Relaxed structures from a DFT study of Mn on Ti's site in TiO2 (P42/mnm)

They can include metastable forms and reference structures, such as a clean host or a free molecule. Learned potentials proposed many of the starting structures, and made any amorphous part.

A periodic cell (MnO128Ti63, charge -1, atomic moments summing to 3.9 μB), relaxed in r2SCAN:
192
Lattice="-9.1927 -9.1927 0 9.1927 -9.1927 0 0 -9.1927 11.8124" pbc="T T T"
O -1.393 -15.188 0
Ti 0.002 -13.786 0
O -3.197 -12.39 0
O 1.398 -12.39 0
O -5.994 -10.586 -0.001
O -1.397 -10.591 0
O 3.197 -10.591 0
Ti -4.595 -9.191 -0.001
Ti 0 -9.193 0
Ti 4.595 -9.196 0
O -3.197 -7.795 0
O 1.397 -7.795 -0.001
O 5.994 -7.8 0
O -7.746 -7.746 0
O -5.979 -5.979 0
O -1.397 -5.996 0
O 3.197 -5.996 0
Ti -4.596 -4.597 0
Ti -0.002 -4.6 -0.001
Ti 4.597 -4.597 0
O -3.214 -3.214 -0.001
O 1.393 -3.198 -0.001
O -1.447 -1.447 -0.001
Mn 0 -0.001 0
O -0.895 -17.49 1.464
Ti -2.282 -16.103 1.467
Ti 2.29 -16.094 1.457
O -3.693 -14.693 1.474
O 0.903 -14.681 1.478
O -5.499 -12.887 1.474
O -0.901 -12.889 1.476
O 3.694 -12.887 1.48
Ti -6.908 -11.479 1.472
Ti -2.299 -11.491 1.478
Ti 2.3 -11.492 1.479
Ti 6.904 -11.485 1.455
O -8.297 -10.089 1.463
O -3.696 -10.094 1.476
O 0.9 -10.093 1.477
O 5.489 -10.097 1.477
O -5.488 -8.29 1.477
O -0.9 -8.293 1.477
O 3.696 -8.293 1.476
Ti -2.3 -6.894 1.477
Ti 2.299 -6.895 1.478
O -3.694 -5.5 1.48
O 0.901 -5.498 1.476
O -0.903 -3.705 1.477
Ti 0.001 -18.387 2.906
O -3.194 -16.992 2.947
O -1.393 -15.192 2.948
Ti -4.595 -13.791 2.944
O -7.799 -12.387 2.949
O -5.999 -10.587 2.949
O 1.4 -16.986 2.953
O 3.205 -15.182 2.963
Ti 0.001 -13.79 2.952
Ti 4.597 -13.789 2.955
O -3.197 -12.39 2.952
O 1.396 -12.389 2.955
O 5.988 -12.398 2.962
O -1.397 -10.591 2.953
O 3.196 -10.589 2.955
O 7.793 -10.594 2.953
Ti -4.597 -9.192 2.951
Ti 0 -9.193 2.959
Ti 4.598 -9.194 2.951
O -3.196 -7.797 2.956
O 1.397 -7.795 2.953
O -1.396 -5.997 2.955
O 3.198 -5.996 2.952
Ti -0.002 -4.597 2.952
O 0.901 -19.287 4.42
O -0.901 -17.485 4.42
O 3.698 -17.487 4.429
Ti -2.291 -16.095 4.423
Ti 2.303 -16.083 4.413
O -3.695 -14.691 4.424
O 0.899 -14.688 4.429
O 5.498 -14.691 4.437
O -5.497 -12.888 4.424
O -0.9 -12.89 4.429
O 3.694 -12.888 4.437
O 8.293 -12.892 4.429
Ti -6.9 -11.485 4.428
Ti -2.297 -11.49 4.436
Ti 2.297 -11.49 4.433
Ti 6.89 -11.496 4.411
O -3.697 -10.093 4.429
O 0.898 -10.091 4.435
O 5.494 -10.093 4.429
O -0.898 -8.295 4.435
O 3.697 -8.293 4.429
Ti -2.297 -6.896 4.432
Ti 2.297 -6.897 4.436
O 0.9 -5.497 4.429
O -1.4 -19.786 5.903
Ti -0.001 -18.386 5.878
O -3.197 -16.989 5.902
O 1.399 -16.986 5.903
O -5.995 -15.188 5.903
O -1.397 -15.189 5.903
O 3.198 -15.188 5.908
Ti -4.596 -13.79 5.899
Ti 0 -13.79 5.906
Ti 4.597 -13.79 5.912
O -7.797 -12.391 5.903
O -3.198 -12.391 5.903
O 1.396 -12.39 5.909
O 5.995 -12.391 5.908
O -5.995 -10.59 5.903
O -1.399 -10.593 5.908
O 3.197 -10.59 5.91
Ti -4.596 -9.193 5.906
Ti 0 -9.193 5.934
Ti 4.596 -9.193 5.906
O -3.198 -7.797 5.909
O 1.4 -7.793 5.909
O -1.396 -5.996 5.909
Ti 0 -4.597 5.906
O -0.9 -22.082 7.382
Ti -2.298 -20.682 7.376
Ti 2.297 -20.683 7.38
O -3.697 -19.286 7.382
O 0.898 -19.284 7.377
O -5.494 -17.486 7.383
O -0.898 -17.488 7.376
O 3.697 -17.486 7.382
Ti -6.89 -16.083 7.4
Ti -2.297 -16.089 7.379
Ti 2.297 -16.089 7.376
Ti 6.9 -16.094 7.384
O -8.293 -14.687 7.382
O -3.694 -14.691 7.375
O 0.9 -14.689 7.382
O 5.498 -14.691 7.388
O -5.498 -12.888 7.375
O -0.899 -12.891 7.383
O 3.695 -12.888 7.388
Ti -2.302 -11.495 7.398
Ti 2.292 -11.485 7.388
O -3.698 -10.092 7.383
O 0.901 -10.094 7.392
O -0.901 -8.292 7.392
O -5.988 -15.181 8.849
O -3.205 -12.397 8.849
Ti 0.002 -22.981 8.86
O -3.198 -21.583 8.859
O 1.396 -21.581 8.857
O -1.397 -19.783 8.859
O 3.196 -19.782 8.856
Ti -4.598 -18.385 8.861
Ti 0 -18.386 8.852
Ti 4.597 -18.387 8.86
O -7.793 -16.985 8.859
O -3.196 -16.99 8.856
O 1.397 -16.988 8.858
O 5.999 -16.992 8.863
O -1.396 -15.19 8.856
O 3.197 -15.189 8.859
O 7.799 -15.192 8.863
Ti -4.597 -13.79 8.857
Ti -0.001 -13.789 8.86
Ti 4.596 -13.789 8.867
O 1.393 -12.387 8.864
O -1.4 -10.593 8.858
O 3.194 -10.587 8.864
Ti 0 -9.193 8.906
O 0.903 -23.873 10.334
O -0.901 -22.081 10.335
O 3.694 -22.079 10.331
Ti -2.299 -20.684 10.333
Ti 2.3 -20.685 10.334
O -3.696 -19.286 10.336
O 0.9 -19.286 10.335
O 5.489 -19.289 10.334
O -5.489 -17.482 10.335
O -0.9 -17.486 10.335
O 3.696 -17.485 10.336
O 8.298 -17.491 10.348
Ti -2.3 -16.087 10.332
Ti 2.299 -16.088 10.333
Ti 6.909 -16.1 10.34
O -3.694 -14.692 10.331
O 0.901 -14.691 10.335
O 5.499 -14.692 10.338
O -0.903 -12.898 10.334
O 3.693 -12.887 10.338
Ti 2.283 -11.478 10.344
O 0.895 -10.089 10.347
Ti -6.904 -16.094 10.357
Ti -2.29 -11.485 10.354

A periodic cell (MnO128Ti63, charge -2, atomic moments summing to 4.8 μB), relaxed in r2SCAN:
192
Lattice="-9.1927 -9.1927 0 9.1927 -9.1927 0 0 -9.1927 11.8124" pbc="T T T"
O -1.391 -15.191 0
Ti -0.004 -13.792 0
O -3.195 -12.387 0
O 1.398 -12.393 0
O -5.999 -10.584 0
O -1.398 -10.59 0
O 3.2 -10.591 0
Ti -4.602 -9.194 0
Ti 0 -9.193 0
Ti 4.602 -9.191 0
O -7.762 -7.761 0
O -3.2 -7.794 0
O 1.397 -7.795 0
O 5.998 -7.802 0
O -5.981 -5.98 0
O -1.399 -5.992 0
O 3.195 -5.998 0
Ti -4.596 -4.596 0
Ti 0.003 -4.593 0
Ti 4.596 -4.596 0
O -3.212 -3.213 0
O 1.391 -3.194 0
O -1.431 -1.431 0
Mn 0 0 0
Ti -2.262 -16.124 1.476
Ti 2.282 -16.1 1.453
O -3.7 -14.685 1.48
O 0.895 -14.687 1.481
O -5.492 -12.893 1.481
O -0.9 -12.886 1.473
O 3.694 -12.887 1.479
Ti -6.927 -11.459 1.477
Ti -2.301 -11.491 1.479
Ti 2.3 -11.493 1.478
Ti 6.91 -11.477 1.452
O -3.695 -10.092 1.473
O 0.9 -10.093 1.475
O 5.494 -10.089 1.481
O -5.494 -8.297 1.481
O -0.9 -8.292 1.475
O 3.694 -8.293 1.473
Ti -2.301 -6.893 1.477
Ti 2.301 -6.894 1.479
O -3.694 -5.498 1.479
O 0.9 -5.499 1.473
O -0.896 -3.699 1.481
O -0.94 -17.446 1.586
O -8.252 -10.133 1.587
Ti 0.003 -18.389 2.931
Ti -4.594 -13.792 2.926
O -3.224 -16.974 2.972
O 1.403 -16.982 2.964
O -1.411 -15.162 2.972
O 3.204 -15.181 2.96
Ti -0.01 -13.794 2.955
Ti 4.596 -13.789 2.958
O -7.781 -12.417 2.972
O -3.194 -12.387 2.956
O 1.396 -12.39 2.951
O 5.989 -12.397 2.96
O -5.969 -10.604 2.972
O -1.398 -10.59 2.951
O 3.198 -10.589 2.951
O 7.79 -10.597 2.964
Ti -4.602 -9.201 2.954
Ti 0 -9.192 2.962
Ti 4.602 -9.184 2.954
O -3.198 -7.796 2.951
O 1.398 -7.795 2.951
O -1.397 -5.995 2.951
O 3.195 -5.999 2.956
Ti 0.009 -4.592 2.955
O 3.698 -17.488 4.43
Ti -2.299 -16.086 4.43
Ti 2.304 -16.081 4.412
O -3.698 -14.687 4.436
O 0.898 -14.688 4.429
O 5.498 -14.691 4.431
O -5.494 -12.89 4.436
O -0.896 -12.881 4.434
O 3.694 -12.887 4.431
O 8.295 -12.891 4.43
Ti -6.89 -11.495 4.431
Ti -2.296 -11.487 4.441
Ti 2.299 -11.492 4.428
Ti 6.887 -11.498 4.411
O -3.689 -10.088 4.433
O 0.902 -10.094 4.424
O 5.494 -10.091 4.43
O -0.901 -8.291 4.424
O 3.689 -8.297 4.434
Ti -2.299 -6.894 4.427
Ti 2.296 -6.897 4.441
O 0.895 -5.504 4.434
O 0.906 -19.291 4.453
O -0.906 -17.479 4.453
O -1.4 -19.785 5.905
Ti -0.001 -18.385 5.887
O -3.204 -16.985 5.912
O 1.4 -16.986 5.905
O 5.988 -16.984 5.9
O -5.995 -15.187 5.904
O -1.401 -15.181 5.912
O 3.198 -15.187 5.908
O 7.792 -15.181 5.9
Ti -4.596 -13.789 5.891
Ti 0 -13.789 5.906
Ti 4.596 -13.789 5.92
O -7.792 -12.397 5.912
O -3.198 -12.39 5.904
O 1.4 -12.397 5.9
O 5.995 -12.391 5.908
O -5.988 -10.593 5.912
O -1.4 -10.592 5.907
O 3.204 -10.593 5.901
Ti -4.596 -9.193 5.906
Ti 0.001 -9.193 5.925
Ti 4.596 -9.193 5.906
O 1.4 -7.793 5.907
Ti 0 -4.596 5.906
O -0.896 -22.074 7.378
Ti -2.296 -20.68 7.371
Ti 2.299 -20.684 7.385
O -3.689 -19.28 7.379
O 0.901 -19.287 7.388
O -5.495 -17.487 7.382
O -0.902 -17.484 7.388
O 3.689 -17.49 7.379
Ti -6.888 -16.08 7.401
Ti -2.299 -16.086 7.384
Ti 2.295 -16.091 7.371
Ti 6.89 -16.083 7.381
O -8.295 -14.687 7.382
O -3.695 -14.691 7.381
O 0.895 -14.696 7.378
O 5.494 -14.687 7.376
O -5.498 -12.887 7.381
O -0.898 -12.89 7.383
O 3.698 -12.891 7.376
Ti -2.305 -11.497 7.4
Ti 2.299 -11.492 7.382
O -3.698 -10.09 7.382
O 0.906 -10.099 7.359
O -0.906 -8.286 7.359
Ti 0 -18.386 8.85
O -7.79 -16.981 8.848
O 5.969 -16.974 8.84
O 7.781 -15.161 8.84
O 1.411 -12.416 8.84
O -1.404 -10.596 8.848
O 3.223 -10.603 8.84
Ti -0.009 -22.986 8.857
O -3.195 -21.579 8.856
O 1.396 -21.583 8.861
O -1.398 -19.783 8.861
O 3.198 -19.782 8.861
Ti -4.603 -18.393 8.858
Ti 4.602 -18.377 8.858
O -3.198 -16.988 8.861
O 1.398 -16.988 8.861
O -5.989 -15.181 8.852
O -1.396 -15.188 8.861
O 3.194 -15.191 8.856
Ti -4.597 -13.789 8.854
Ti 0.01 -13.784 8.857
Ti 4.593 -13.786 8.886
O -3.204 -12.396 8.852
Ti -0.003 -9.189 8.881
O 8.252 -17.445 10.225
O 0.939 -10.132 10.226
O 0.895 -23.879 10.331
O -0.901 -22.079 10.339
O 3.694 -22.079 10.333
Ti -2.301 -20.684 10.333
Ti 2.3 -20.685 10.335
O -3.694 -19.285 10.339
O 0.9 -19.286 10.337
O 5.494 -19.281 10.331
O -5.494 -17.489 10.331
O -0.9 -17.485 10.337
O 3.694 -17.485 10.339
Ti -2.3 -16.085 10.334
Ti 2.3 -16.086 10.333
Ti 6.927 -16.119 10.335
O -3.694 -14.691 10.333
O 0.9 -14.691 10.339
O 5.491 -14.684 10.331
O -0.895 -12.891 10.331
O 3.7 -12.893 10.332
Ti 2.261 -11.454 10.336
Ti -6.91 -16.1 10.36
Ti -2.282 -11.477 10.359

A periodic cell (MnO128Ti63, atomic moments summing to 2.9 μB), relaxed in r2SCAN:
192
Lattice="-9.1927 -9.1927 0 9.1927 -9.1927 0 0 -9.1927 11.8124" pbc="T T T"
O -1.4 -15.183 0
Ti 0.003 -13.786 0
O -3.195 -12.389 0
O 1.399 -12.389 -0.001
O -5.989 -10.593 0
O -1.397 -10.59 0
O 3.198 -10.59 0
Mn -9.19 -9.191 -0.001
Ti -4.594 -9.191 -0.001
Ti 0.001 -9.192 0
Ti 4.596 -9.193 0
O -7.829 -7.83 -0.001
O -3.196 -7.794 -0.001
O 1.398 -7.795 -0.001
O 5.991 -7.792 0
O -6.01 -6.01 0
O -1.398 -5.995 0
O 3.197 -5.996 0
Ti -4.595 -4.595 0
Ti -0.001 -4.598 0
Ti 4.598 -4.597 0
O -3.182 -3.182 -0.001
O 1.402 -3.201 0
O -1.362 -1.362 0
O -0.884 -17.5 1.429
O -8.306 -10.077 1.429
Ti -2.288 -16.098 1.468
Ti 2.283 -16.103 1.476
O -3.694 -14.69 1.475
O 0.9 -14.689 1.475
O -5.497 -12.887 1.475
O -0.898 -12.888 1.477
O 3.698 -12.89 1.473
Ti -6.905 -11.481 1.468
Ti -2.297 -11.49 1.477
Ti 2.298 -11.489 1.478
Ti 6.91 -11.475 1.475
O -3.695 -10.092 1.477
O 0.9 -10.092 1.478
O 5.498 -10.091 1.475
O -5.496 -8.294 1.475
O -0.899 -8.293 1.479
O 3.696 -8.293 1.478
Ti -2.297 -6.896 1.478
Ti 2.299 -6.894 1.476
O -3.696 -5.495 1.473
O 0.9 -5.497 1.478
O -0.898 -3.696 1.474
Ti 0 -18.387 2.928
O -3.187 -16.995 2.946
O -1.389 -15.197 2.946
O 3.195 -15.191 2.945
Ti -4.596 -13.788 2.945
O -7.802 -12.38 2.946
O 5.998 -12.387 2.944
O -6.004 -10.583 2.947
O 1.396 -16.989 2.953
Ti 0.002 -13.79 2.952
Ti 4.597 -13.789 2.953
O -3.196 -12.39 2.953
O 1.399 -12.39 2.954
O -1.397 -10.59 2.954
O 3.199 -10.591 2.954
O 7.799 -10.587 2.953
Ti -4.597 -9.192 2.952
Ti 0.001 -9.193 2.959
Ti 4.598 -9.194 2.952
O -3.197 -7.793 2.954
O 1.398 -7.795 2.954
O -1.398 -5.995 2.954
O 3.198 -5.996 2.953
Ti -0.002 -4.595 2.951
O 0.9 -19.283 4.413
O -0.898 -17.487 4.412
O 3.698 -17.483 4.43
Ti -2.296 -16.088 4.424
Ti 2.302 -16.083 4.427
O -3.694 -14.69 4.426
O 0.903 -14.687 4.43
O 5.497 -14.688 4.43
O -5.497 -12.887 4.426
O -0.901 -12.891 4.428
O 3.697 -12.889 4.43
O 8.29 -12.89 4.429
Ti -6.895 -11.489 4.425
Ti -2.296 -11.489 4.43
Ti 2.298 -11.489 4.432
Ti 6.89 -11.496 4.427
O -3.698 -10.094 4.428
O 0.9 -10.091 4.437
O 5.496 -10.094 4.43
O -0.898 -8.293 4.437
O 3.699 -8.291 4.428
Ti -2.296 -6.895 4.432
Ti 2.297 -6.896 4.429
O 0.902 -5.494 4.428
O -1.398 -19.784 5.902
Ti 0 -18.386 5.892
O -3.196 -16.988 5.902
O 1.399 -16.986 5.902
O -5.994 -15.187 5.906
O -1.396 -15.189 5.903
O 3.199 -15.187 5.906
Ti -4.595 -13.788 5.901
Ti 0.001 -13.789 5.906
Ti 4.596 -13.789 5.91
O -7.795 -12.388 5.902
O -3.198 -12.391 5.905
O 1.397 -12.388 5.909
O 5.995 -12.391 5.906
O -5.996 -10.589 5.903
O -1.397 -10.59 5.909
O 3.197 -10.589 5.909
Ti -4.596 -9.192 5.906
Ti 0 -9.191 5.92
Ti 4.597 -9.192 5.906
O -3.196 -7.795 5.908
O 1.4 -7.793 5.91
O -1.396 -5.996 5.909
Ti 0.001 -4.596 5.906
O -0.9 -22.083 7.384
Ti -2.296 -20.681 7.383
Ti 2.298 -20.682 7.38
O -3.698 -19.286 7.384
O 0.9 -19.285 7.375
O -5.495 -17.483 7.382
O -0.899 -17.486 7.375
O 3.699 -17.483 7.383
Ti -6.888 -16.081 7.385
Ti -2.296 -16.088 7.38
Ti 2.298 -16.088 7.382
Ti 6.897 -16.09 7.387
O -8.289 -14.687 7.382
O -3.696 -14.689 7.382
O 0.902 -14.687 7.383
O 5.499 -14.69 7.385
O -5.496 -12.889 7.382
O -0.901 -12.89 7.382
O 3.696 -12.887 7.386
Ti -2.301 -11.494 7.385
Ti 2.298 -11.49 7.388
O -3.697 -10.094 7.382
O 0.899 -10.09 7.4
O -0.899 -8.294 7.398
Ti 0.003 -22.982 8.86
O -3.196 -21.582 8.858
O 1.4 -21.583 8.858
O -1.397 -19.783 8.858
O 3.199 -19.784 8.858
Ti -4.597 -18.383 8.86
Ti 0.001 -18.385 8.853
Ti 4.599 -18.386 8.86
O -7.797 -16.99 8.859
O -3.197 -16.986 8.858
O 1.398 -16.988 8.857
O 6.005 -16.995 8.864
O -5.996 -15.19 8.867
O -1.398 -15.187 8.858
O 3.198 -15.188 8.859
O 7.803 -15.197 8.866
Ti -4.594 -13.788 8.859
Ti -0.001 -13.788 8.86
Ti 4.598 -13.79 8.867
O -3.194 -12.386 8.866
O 1.39 -12.38 8.866
O -1.395 -10.588 8.858
O 3.189 -10.583 8.866
Ti 0.005 -9.192 8.885
O 0.9 -23.881 10.337
O -0.898 -22.081 10.334
O 3.698 -22.082 10.339
Ti -2.297 -20.683 10.336
Ti 2.299 -20.681 10.334
O -3.695 -19.284 10.334
O 0.9 -19.285 10.333
O 5.497 -19.283 10.337
O -5.496 -17.486 10.337
O -0.899 -17.486 10.333
O 3.697 -17.486 10.334
Ti -6.907 -16.101 10.337
Ti -2.296 -16.089 10.334
Ti 2.298 -16.087 10.335
Ti 6.908 -16.097 10.344
O -3.696 -14.687 10.339
O 0.9 -14.689 10.334
O 5.499 -14.69 10.337
O -0.898 -12.889 10.337
O 3.695 -12.887 10.337
Ti -2.28 -11.473 10.337
Ti 2.291 -11.481 10.343
O 8.308 -17.5 10.383
O 0.886 -10.077 10.382

A periodic cell (MnO128Ti63, charge +2, atomic moments summing to 1.2 μB), relaxed in r2SCAN:
192
Lattice="-9.1927 -9.1927 0 9.1927 -9.1927 0 0 -9.1927 11.8124" pbc="T T T"
O -1.395 -15.183 -0.001
O -3.198 -12.39 0
O 1.398 -12.389 -0.001
O -5.988 -10.591 0
O -1.395 -10.59 0
O 3.2 -10.588 -0.001
Mn -9.186 -9.186 0
Ti 0.001 -9.192 0.001
Ti 4.596 -9.192 0.001
O -7.83 -7.829 0
O -3.197 -7.795 0
O 1.397 -7.794 -0.001
O 5.992 -7.793 0
O -6.006 -6.009 0
O -1.394 -5.995 0
O 3.2 -5.995 0
Ti -4.589 -4.591 0
Ti -0.002 -4.597 0.002
O -3.183 -3.182 0
O 1.398 -3.2 0
O -1.358 -1.359 0
O -0.883 -17.498 1.426
O -8.304 -10.074 1.425
Ti -2.291 -16.09 1.469
Ti 2.29 -16.1 1.474
O -3.691 -14.69 1.475
O 0.902 -14.689 1.475
O -5.499 -12.886 1.475
O -0.901 -12.889 1.478
O 3.697 -12.889 1.473
Ti -6.901 -11.482 1.466
Ti -2.297 -11.493 1.476
Ti 2.3 -11.488 1.477
Ti 6.913 -11.47 1.474
O -3.692 -10.093 1.477
O 0.903 -10.091 1.478
O 5.5 -10.09 1.475
O -5.497 -8.294 1.475
O -0.9 -8.293 1.479
O 3.696 -8.291 1.477
Ti -2.295 -6.896 1.477
Ti 2.3 -6.893 1.476
O -3.694 -5.495 1.473
O 0.902 -5.497 1.477
O -0.898 -3.694 1.475
Ti 0.008 -18.388 2.933
O -3.187 -16.994 2.945
O -1.387 -15.197 2.945
O 3.198 -15.191 2.946
Ti 0.004 -13.789 2.95
Ti 4.602 -13.788 2.95
O -7.803 -12.379 2.946
O 5.998 -12.386 2.946
O -6.002 -10.582 2.946
O 1.394 -16.989 2.951
Ti -4.597 -13.787 2.952
O -3.198 -12.39 2.953
O 1.398 -12.389 2.953
O -1.394 -10.59 2.956
O 3.2 -10.59 2.954
O 7.802 -10.585 2.951
Ti -4.595 -9.192 2.95
Ti 0 -9.191 2.956
Ti 4.598 -9.193 2.953
O -3.199 -7.794 2.953
O 1.397 -7.795 2.955
O -1.396 -5.994 2.953
O 3.201 -5.995 2.953
Ti 0 -4.594 2.952
O 0.903 -19.285 4.413
O -0.899 -17.486 4.415
O 3.696 -17.484 4.429
Ti -2.292 -16.094 4.425
Ti 2.304 -16.083 4.428
O -3.692 -14.69 4.427
O 0.905 -14.688 4.429
O 5.498 -14.687 4.429
O -5.498 -12.888 4.425
O -0.902 -12.891 4.428
O 3.696 -12.888 4.43
O 8.291 -12.889 4.429
Ti -6.892 -11.492 4.425
Ti -2.293 -11.488 4.43
Ti 2.297 -11.489 4.431
Ti 6.888 -11.498 4.429
O -3.695 -10.094 4.429
O 0.902 -10.09 4.438
O 5.499 -10.093 4.429
O -0.9 -8.292 4.435
O 3.698 -8.291 4.428
Ti -2.297 -6.893 4.431
Ti 2.296 -6.897 4.429
O 0.904 -5.494 4.428
O 1.397 -21.58 5.903
O -1.394 -19.783 5.902
Ti 0 -18.386 5.898
O -3.196 -16.988 5.903
O 1.398 -16.987 5.902
O -5.991 -15.186 5.907
O -1.393 -15.189 5.903
O 3.201 -15.186 5.904
Ti -4.59 -13.794 5.906
Ti 0 -13.789 5.906
Ti 4.591 -13.785 5.906
O -3.199 -12.391 5.908
O 1.395 -12.388 5.908
O 5.994 -12.39 5.904
O -5.993 -10.589 5.903
O -1.395 -10.589 5.909
O 3.199 -10.589 5.909
Ti -4.595 -9.192 5.906
Ti 0 -9.192 5.915
Ti 4.597 -9.192 5.906
O -3.197 -7.795 5.909
O 1.397 -7.793 5.91
O -1.394 -5.996 5.909
Ti 0.002 -4.596 5.906
O -0.901 -22.082 7.383
Ti -2.294 -20.681 7.383
Ti 2.3 -20.684 7.38
O -3.695 -19.286 7.383
O 0.903 -19.285 7.377
O -5.496 -17.484 7.383
O -0.899 -17.486 7.374
O 3.697 -17.483 7.383
Ti -6.887 -16.08 7.384
Ti -2.296 -16.088 7.381
Ti 2.297 -16.089 7.383
Ti 6.896 -16.086 7.386
O -8.288 -14.687 7.383
O -3.693 -14.689 7.382
O 0.905 -14.686 7.384
O 5.501 -14.69 7.386
O -5.496 -12.89 7.383
O -0.902 -12.888 7.383
O 3.694 -12.887 7.385
Ti -2.304 -11.496 7.385
Ti 2.295 -11.485 7.386
O -3.693 -10.093 7.383
O 0.903 -10.09 7.397
O -0.9 -8.292 7.399
Ti 0.004 -22.981 8.86
O -3.198 -21.582 8.859
O 1.399 -21.582 8.859
O -1.395 -19.782 8.857
O 3.202 -19.783 8.858
Ti -4.595 -18.383 8.86
Ti 0.003 -18.386 8.857
Ti 4.6 -18.384 8.861
O -7.798 -16.99 8.861
O -3.197 -16.986 8.858
O 1.396 -16.987 8.857
O 6.005 -16.995 8.866
O -5.995 -15.19 8.866
O -1.395 -15.188 8.858
O 3.2 -15.187 8.859
O 7.806 -15.197 8.866
Ti -4.593 -13.783 8.863
Ti 0 -13.787 8.862
Ti 4.601 -13.791 8.86
O -3.195 -12.386 8.866
O 1.389 -12.379 8.867
O -1.389 -10.586 8.861
O 3.191 -10.583 8.867
Ti 0.002 -9.186 8.879
O 0.902 -23.882 10.337
O -0.9 -22.08 10.335
O 3.697 -22.081 10.338
Ti -2.296 -20.684 10.336
Ti 2.3 -20.68 10.334
O -3.693 -19.286 10.335
O 0.902 -19.284 10.333
O 5.501 -19.282 10.337
O -5.497 -17.487 10.337
O -0.9 -17.486 10.334
O 3.695 -17.484 10.335
Ti -6.904 -16.098 10.338
Ti -2.296 -16.088 10.335
Ti 2.299 -16.085 10.337
Ti 6.907 -16.093 10.345
O -3.694 -14.688 10.339
O 0.903 -14.688 10.334
O 5.502 -14.691 10.337
O -0.899 -12.887 10.337
O 3.694 -12.886 10.337
Ti -2.276 -11.468 10.339
Ti 2.293 -11.484 10.342
O 8.31 -17.498 10.387
O 0.889 -10.075 10.385
Ti 0.009 -22.977 11.811
Ti -4.591 -18.382 11.81
Ti 4.597 -13.788 11.811

A periodic cell (MnO52Ti25, charge +3), relaxed in HSE06:
78
Lattice="9.1927 0 -2.9531 0 4.5963 -8.8593 4.5963 9.1927 0" pbc="T T T"
O 8.423 5.333 -10.6
Ti 6.747 7.085 -10.357
O 10.097 8.27 -10.34
O 8.3 10.07 -10.328
Ti 11.514 11.55 -10.323
O 10.078 12.886 -10.333
Ti 4.642 4.621 -8.879
O 1.288 5.907 -8.881
O 6.04 5.977 -8.894
O 10.58 6 -8.869
O 7.805 7.748 -8.884
O 3.148 7.751 -8.86
O 5.997 10.575 -8.869
O 7.791 12.374 -8.88
O 12.404 12.377 -8.856
Ti 9.322 4.445 -8.796
Ti 4.577 9.233 -8.844
Ti 9.184 9.225 -8.809
O 10.609 10.58 -8.826
Ti 6.863 11.588 -7.453
O 0.908 3.699 -7.421
O 5.474 3.718 -7.372
O 8.314 5.447 -7.4
O 3.684 5.493 -7.406
Ti 6.99 6.797 -7.425
O 5.467 8.296 -7.398
O 10.078 8.295 -7.362
O 3.705 10.071 -7.368
O 8.311 10.059 -7.382
Ti 11.516 11.388 -7.359
Ti 11.388 6.84 -7.299
O 12.92 10.07 -7.327
Ti 2.397 7.009 -7.25
Ti 4.59 4.621 -5.998
Ti 4.668 9.199 -5.997
O 3.176 3.182 -5.909
O 7.79 3.169 -5.867
Ti 9.141 4.556 -5.856
O 6.008 5.996 -5.91
O 10.575 5.983 -5.901
O 3.194 7.8 -5.875
O 7.795 7.767 -5.911
Ti 9.193 9.18 -5.918
O 5.995 10.584 -5.917
O 10.608 10.593 -5.874
Ti 2.346 2.198 -4.507
Ti 6.973 6.841 -4.471
Ti 6.716 2.485 -4.405
O 0.898 3.667 -4.423
O 10.085 3.671 -4.421
O 5.442 3.753 -4.415
O 3.67 5.525 -4.44
O 8.298 5.473 -4.424
Ti 11.492 6.971 -4.362
O 5.508 8.282 -4.431
O 10.065 8.292 -4.41
O 8.294 10.081 -4.421
O 8.321 0.88 -4.236
Mn 9.245 0.265 -3.073
Ti 4.677 9.105 -3.088
O 3.195 3.208 -2.993
O 7.766 3.199 -2.951
Ti 4.515 4.804 -2.98
O 1.412 1.37 -2.91
O 6.007 1.409 -2.944
Ti 9.324 4.554 -2.928
O 5.96 6.046 -2.936
O 10.591 5.986 -2.929
O 3.204 7.799 -2.91
O 7.756 7.798 -2.93
O 12.36 7.768 -2.937
Ti 9.194 9.168 -2.942
Ti 2.435 2.376 -1.612
O 3.709 0.907 -1.468
O 5.448 3.729 -1.489
O 3.664 5.485 -1.464
Ti 6.997 6.791 -1.477
O 5.392 8.359 -1.262
